Monoclinic TiMoW2Ge8 from first principles

TiMoW2Ge8 was modelled from TiMo3Ge8 (Pm; itself made from MoGe2 by substitution) by replacing 66.7% of the Mo by W in an ordered pattern.

Quantum ESPRESSO relaxed the cell in PBEsol, with PseudoDojo 0.4.1 norm-conserving PBEsol pseudopotentials, cutoffs of 80 Ry for the orbitals and 320 Ry for the density, and Gaussian smearing of 0.1 eV. A copy was also relaxed with the machine-learned potential PET-MAD-S 1.6.

Computing times, on virtual CPUs of a shared server
Method | k-points | One run
PBEsol (Quantum ESPRESSO) | 5×10×4 | 8.3 min on 16 CPUs
PET-MAD-S 1.6 | n/a | under 1 s on 1 CPU
One run is the wall time to compute the 12-atom cell from scratch, at fixed geometry with those k-points, plus any analysis of its bands, orbitals and charges, which differs between methods.

The density of states is a broadened average over interpolated bands, and can be 20% or more from the value at the Fermi level itself.

The crystal is monoclinic (Pm). Its primitive cell in POSCAR format:
TiMoW2Ge8
1.0
6.3786 0.0007 0
0 0 -3.4193
-0.007 8.6377 0
Ti Ge W Mo
1 8 2 1
Direct
0.2509 0 0.8275
0.9352 0 0.3689
0.064 0.5 0.6323
0.4341 0 0.1334
0.5713 0.5 0.867
0.6312 0.5 0.4566
0.3623 0 0.5426
0.1341 0.5 0.0448
0.8686 0 0.9576
0.7499 0.5 0.1715
0.7496 0 0.6695
0.2487 0.5 0.3283

At 0 K, PET-MAD-S 1.6 finds no imaginary vibration in a supercell of 24 atoms.

Formation energy (eV/atom): PBEsol gives −0.176, PET-MAD-S 1.6 gives −0.087
Volume per atom (Å³): PBEsol gives 15.70, PET-MAD-S 1.6 gives 15.82
Bulk modulus (GPa): PET-MAD-S 1.6 gives 148
Density of states within 0.4 eV of E_F (states/eV per atom): PBEsol gives 0.34

It has no band gap in PBEsol.